Relaxed structures: In2Ga3As5

One point defect at a time was put into In2Ga3As5: In-on-Ga antisite (site 1 of 3); In interstitial. The perfect cell has 30 atoms. Its lattice was held, and the atoms relaxed.

In2Ga3As5 (R3m), relaxed in PBE (VASP):
{"group": "R3m", "cell": {"a": 4.192, "c": 51.453}, "sites": [["As", "3a", 0, 0, 0.15], ["As", "3a", 0, 0, 0.3485], ["As", "3a", 0, 0, 0.5471], ["As", "3a", 0, 0, 0.7532], ["As", "3a", 0, 0, 0.9518], ["Ga", "3a", 0, 0, 0.1985], ["Ga", "3a", 0, 0, 0.8015], ["Ga", "3a", 0, 0, 0], ["In", "3a", 0, 0, 0.4004], ["In", "3a", 0, 0, 0.5989]]}

A neutral In-on-Ga antisite (site 1 of 3) in In2Ga3As5 (R3m), 30-atom cell, relaxed in PBE (VASP):
30
Lattice="-6.288 -3.6304 0 6.288 -3.6304 0 2.096 1.2101 17.1509" pbc="T T T"
In -6.287 -3.63 -0.001
Ga -2.096 -3.63 0.005
Ga 2.097 -3.631 0.005
As 0 -4.72 0.83
As -2.199 -1.27 0.831
As 2.2 -1.27 0.83
In -0.002 -4.817 3.487
In -2.115 -1.221 3.487
In 2.115 -1.223 3.487
As -4.208 -2.429 4.471
As -0.001 -2.403 4.478
As 4.206 -2.429 4.478
Ga -4.197 -2.423 6.942
Ga -0.001 -2.414 6.952
Ga 4.197 -2.424 6.952
As -2.099 -3.629 7.713
As 2.096 -3.634 7.713
As 0.003 0.002 7.728
Ga -2.099 -3.628 10.197
Ga 2.096 -3.634 10.197
Ga 0.003 0.002 10.208
As -0.008 -4.834 10.973
As -2.089 -1.206 10.973
As 2.097 -1.22 10.973
In -0.025 -4.824 13.632
In -2.072 -1.196 13.632
In 2.098 -1.24 13.632
As -4.193 -2.421 14.523
As 0 -2.419 14.673
As 4.193 -2.421 14.673

A neutral In interstitial in In2Ga3As5 (R3m), 30-atom cell, relaxed in PBE (VASP):
31
Lattice="-6.288 -3.6304 0 6.288 -3.6304 0 2.096 1.2101 17.1509" pbc="T T T"
Ga -2.061 -3.788 0.127
Ga -6.136 -3.576 0.13
In 2.446 -3.828 0.158
As 0.065 -4.899 0.944
As 2.181 -1.232 0.935
As -1.725 -1.425 1.014
In 0.106 -4.917 3.607
In 2.208 -1.273 3.592
In -1.957 -1.296 3.669
As -4.08 -2.496 4.559
As 0.147 -2.505 4.585
As 4.297 -2.485 4.554
Ga -4.071 -2.504 7.027
Ga 0.143 -2.502 7.043
Ga 4.309 -2.493 7.021
As -1.959 -3.701 7.739
As 0.112 -0.072 7.743
As 2.233 -3.723 7.756
Ga -1.924 -3.682 10.205
Ga 2.237 -3.748 10.217
Ga 0.092 -0.047 10.209
As 2.229 -1.276 10.796
As 0.14 -4.906 11.003
As -1.958 -1.291 11.011
In 2.179 -1.259 13.378
In 0.131 -4.896 13.656
In -1.982 -1.299 13.665
As 4.285 -2.471 14.597
As -4.079 -2.509 14.714
As 0.141 -2.474 14.712
Ga 2.25 -1.294 16.237
